Relaxed structures: Bi2Sb2STe5

Sheets with different numbers of (001) layers were taken from layered Bi2Sb2STe5, stacked as in the bulk. Indices refer to the conventional cell of the ordered crystal (Pm). Each sheet stands free in vacuum, and its atoms and in-plane lattice relaxed.

Bi2Sb2STe5 (Pm), relaxed in PBE+D3(BJ):
{"group": "Pm", "cell": {"a": 7.392, "b": 4.271, "c": 10.246, "beta": 103.12}, "sites": [["Bi", "1b", 0.1111, 0.5, 0.7883], ["Bi", "1b", 0.8976, 0.5, 0.1959], ["S", "1a", 0.2413, 0, 0.6561], ["Sb", "1a", 0.3952, 0, 0.2018], ["Sb", "1a", 0.5854, 0, 0.7962], ["Te", "1a", 0.0006, 0, 0.9863], ["Te", "1a", 0.7842, 0, 0.3734], ["Te", "1b", 0.288, 0.5, 0.3748], ["Te", "1b", 0.4962, 0.5, 0.0006], ["Te", "1b", 0.7005, 0.5, 0.6264]]}

A sheet of Bi2Sb2STe5 (Pm), 1 layer, relaxed in PBE+D3(BJ):
10
Lattice="4.2415 0 0 0 7.3381 0 0 0 20.4739" pbc="T T F"
Te 2.121 1.317 6.504
Te 0 4.832 6.472
Bi 2.121 6.129 8.21
Sb 0 2.455 8.286
Te 0 0.013 10.328
Te 2.121 3.675 10.253
Bi 2.121 1.271 12.338
Sb 0 4.781 12.34
S 0 2.547 13.654
Te 2.121 6.002 14.043

A sheet of Bi2Sb2STe5 (Pm), 2 layers, relaxed in PBE+D3(BJ):
20
Lattice="4.2556 0 0 0 7.3598 0 0 0 30.5179" pbc="T T F"
Te 2.128 1.3 6.515
Te 0 4.832 6.489
Bi 2.128 6.132 8.222
Sb 0 2.442 8.285
Te 2.128 3.669 10.241
Te 0 7.357 10.349
Bi 2.128 1.276 12.335
Sb 0 4.767 12.313
S 0 2.538 13.675
Te 2.128 6.015 14.002
Te 2.128 3.566 16.538
Te 0 7.221 16.54
Bi 2.128 1.099 18.329
Sb 0 4.761 18.279
Te 2.128 5.961 20.281
Te 0 2.35 20.387
Bi 2.128 3.593 22.407
Sb 0 7.102 22.355
S 0 4.88 23.695
Te 2.128 0.953 24.062

A sheet of Bi2Sb2STe5 (Pm), 3 layers, relaxed in PBE+D3(BJ):
30
Lattice="4.262 0 0 0 7.3665 0 0 0 40.5619" pbc="T T F"
Te 2.131 1.302 6.547
Te 0 4.837 6.523
Sb 0 2.444 8.315
Bi 2.131 6.139 8.252
Te 2.131 3.671 10.269
Te 0 7.364 10.378
Sb 0 4.769 12.338
Bi 2.131 1.277 12.36
S 0 2.539 13.699
Te 2.131 6.017 14.026
Te 2.131 3.552 16.538
Te 0 7.22 16.553
Bi 2.131 1.092 18.341
Sb 0 4.75 18.271
Te 2.131 5.951 20.268
Te 0 2.338 20.409
Sb 0 7.084 22.326
Bi 2.131 3.6 22.41
S 0 4.867 23.722
Te 2.131 0.952 24.027
Te 0 2.155 26.559
Te 2.131 5.865 26.56
Bi 2.131 3.394 28.345
Sb 0 7.059 28.302
Te 2.131 0.894 30.297
Te 0 4.645 30.402
Sb 0 2.032 32.371
Bi 2.131 5.888 32.419
S 0 7.176 33.706
Te 2.131 3.247 34.074
